Relaxed structures: ZnO

Films of ZnO with (001) faces were cut to different thicknesses. Each has the bulk's composition, and bare surfaces. The in-plane lattice was held at the bulk's, and all atoms relaxed.

The (001) surface of ZnO (Fm-3m), 17.1 Å film, relaxed in PBEsol (VASP):
16
Lattice="3.0222 0 0 0 3.0222 0 0 0 27.9605" pbc="T T F"
O 0 0 6.48
Zn 1.511 1.511 6.533
Zn 0 0 8.621
O 1.511 1.511 8.642
O 0 0 10.77
Zn 1.511 1.511 10.775
Zn 0 0 12.909
O 1.511 1.511 12.912
O 0 0 15.049
Zn 1.511 1.511 15.051
Zn 0 0 17.186
O 1.511 1.511 17.191
O 0 0 19.319
Zn 1.511 1.511 19.339
Zn 0 0 21.428
O 1.511 1.511 21.48
